Relaxed structures: Yb7Au3

One point defect at a time was put into Yb7Au3: Yb vacancy (site 3 of 3); Yb interstitial. The perfect cell has 40 atoms. Its lattice was held, and the atoms relaxed.

Yb7Au3 (P63mc), relaxed in r2SCAN:
{"group": "P6_3mc", "cell": {"a": 10.122, "c": 6.407}, "sites": [["Au", "6c", 0.1898, 0.3795, 0.7837], ["Yb", "2b", "1/3", "2/3", 0.0177], ["Yb", "6c", 0.0789, 0.5394, 0.5054], ["Yb", "6c", 0.1261, 0.2521, 0.2181]]}

Yb7Au3 (P63mc), relaxed in PBEsol:
{"group": "P6_3mc", "cell": {"a": 10.031, "c": 6.256}, "sites": [["Au", "6c", 0.1901, 0.3802, 0.7188], ["Yb", "2b", "1/3", "2/3", 0.4793], ["Yb", "6c", 0.0775, 0.5388, 0.9995], ["Yb", "6c", 0.1261, 0.2522, 0.2756]]}

A neutral Yb vacancy (site 3 of 3) in Yb7Au3 (P63mc), 40-atom cell, relaxed in r2SCAN:
39
Lattice="10.1218 0 0 -5.0609 8.7658 0 0 0 12.8141" pbc="T T T"
Yb 5.157 0.69 0.024
Yb 7.042 3.954 0.024
Yb -0.088 5.895 0.09
Yb 3.081 4.065 0.199
Yb -3.143 7.659 1.249
Yb 0.047 2.275 1.597
Yb 3.114 7.588 1.597
Au 2.95 1.509 1.778
Au 5.229 5.456 1.778
Au 7.26 1.652 1.88
Yb 5.008 2.953 3.274
Yb -2.009 4.787 3.257
Yb -0.089 8.112 3.257
Yb 1.897 1.058 4.587
Yb 5.093 6.594 4.587
Yb 8.164 1.13 4.654
Au 0.022 3.322 4.918
Au 2.195 7.086 4.918
Au -2.193 7.11 5.126
Yb 2.981 4.123 6.211
Yb 5.003 0.741 6.467
Yb 6.921 4.063 6.467
Yb -0.01 5.849 6.504
Yb -0.019 2.222 7.697
Yb 3.127 7.672 7.697
Yb -3.154 7.665 7.92
Au 7.25 1.658 8.234
Au 2.825 1.78 8.171
Au 4.932 5.429 8.171
Yb 1.968 4.708 9.641
Yb 5.069 2.917 9.708
Yb -1.852 4.651 9.66
Yb 0.107 8.044 9.66
Yb 8.304 1.049 11.016
Yb 1.976 1.154 11.009
Yb 5.049 6.477 11.009
Au -2.196 7.112 11.274
Au 0.051 3.325 11.567
Au 2.207 7.059 11.567

A neutral Yb vacancy (site 3 of 3) in Yb7Au3 (P63mc), 40-atom cell, relaxed in PBEsol:
39
Lattice="10.0312 0 0 -5.0156 8.6873 0 0 0 12.5114" pbc="T T T"
Yb -0.09 5.843 0.129
Yb 3.028 4.043 0.188
Yb -3.117 7.591 1.277
Yb 0.053 2.268 1.591
Yb 3.078 7.508 1.591
Au 2.923 1.509 1.726
Au 5.171 5.401 1.726
Au 7.202 1.634 1.805
Yb 4.977 2.918 3.207
Yb -2.001 4.734 3.155
Yb -0.085 8.053 3.155
Yb 1.884 1.049 4.524
Yb 5.049 6.531 4.524
Yb 8.107 1.111 4.567
Au 0.034 3.308 4.774
Au 2.167 7.004 4.774
Au -2.166 7.042 4.984
Yb 2.939 4.095 6.015
Yb 4.975 0.722 6.284
Yb 6.878 4.017 6.284
Yb -0.008 5.796 6.37
Yb -0.018 2.206 7.547
Yb 3.096 7.6 7.547
Yb -3.125 7.596 7.756
Au 2.81 1.764 7.949
Au 4.893 5.372 7.949
Au 7.181 1.646 8.042
Yb -1.849 4.611 9.403
Yb 1.957 4.662 9.385
Yb 0.098 7.983 9.403
Yb 5.019 2.894 9.499
Yb 8.228 1.041 10.807
Yb 1.96 1.147 10.782
Yb 5.003 6.416 10.782
Au -2.173 7.046 11.009
Au 0.049 3.308 11.275
Au 2.175 6.991 11.275
Yb 5.102 0.674 12.506
Yb 6.983 3.932 12.506

A neutral Yb interstitial in Yb7Au3 (P63mc), 40-atom cell, relaxed in r2SCAN:
{"group": "P3m1", "cell": {"a": 10.122, "c": 12.814}, "sites": [["Au", "3d", 0.1877, 0.3754, 0.8707], ["Au", "3d", 0.189, 0.378, 0.3993], ["Au", "3d", 0.3494, 0.1747, 0.1402], ["Au", "3d", 0.3811, 0.1905, 0.6452], ["Yb", "1a", 0, 0, 0.1776], ["Yb", "1b", "1/3", "2/3", 0.5133], ["Yb", "1b", "1/3", "2/3", 0.9827], ["Yb", "1c", "2/3", "1/3", 0.2503], ["Yb", "1c", "2/3", "1/3", 0.7645], ["Yb", "3d", 0.0652, 0.5326, 0.751], ["Yb", "3d", 0.0813, 0.5406, 0.2619], ["Yb", "3d", 0.1266, 0.2532, 0.6191], ["Yb", "3d", 0.1621, 0.3242, 0.0951], ["Yb", "3d", 0.2544, 0.1272, 0.8712], ["Yb", "3d", 0.2618, 0.1309, 0.3727], ["Yb", "3d", 0.5406, 0.0813, 0.5056], ["Yb", "3d", 0.544, 0.088, 0.0102]]}

A neutral Yb interstitial in Yb7Au3 (P63mc), 40-atom cell, relaxed in PBEsol:
{"group": "P3m1", "cell": {"a": 10.031, "c": 12.511}, "sites": [["Au", "3d", 0.188, 0.3761, 0.8699], ["Au", "3d", 0.1892, 0.3785, 0.3981], ["Au", "3d", 0.3497, 0.1748, 0.1383], ["Au", "3d", 0.3819, 0.191, 0.6454], ["Yb", "1a", 0, 0, 0.1747], ["Yb", "1b", "1/3", "2/3", 0.5148], ["Yb", "1b", "1/3", "2/3", 0.9841], ["Yb", "1c", "2/3", "1/3", 0.2492], ["Yb", "1c", "2/3", "1/3", 0.7677], ["Yb", "3d", 0.063, 0.5315, 0.7487], ["Yb", "3d", 0.0805, 0.5403, 0.2603], ["Yb", "3d", 0.126, 0.2519, 0.6213], ["Yb", "3d", 0.1633, 0.3266, 0.0986], ["Yb", "3d", 0.2533, 0.1267, 0.8759], ["Yb", "3d", 0.2604, 0.1302, 0.3741], ["Yb", "3d", 0.5407, 0.0815, 0.5031], ["Yb", "3d", 0.5427, 0.0853, 0.008]]}
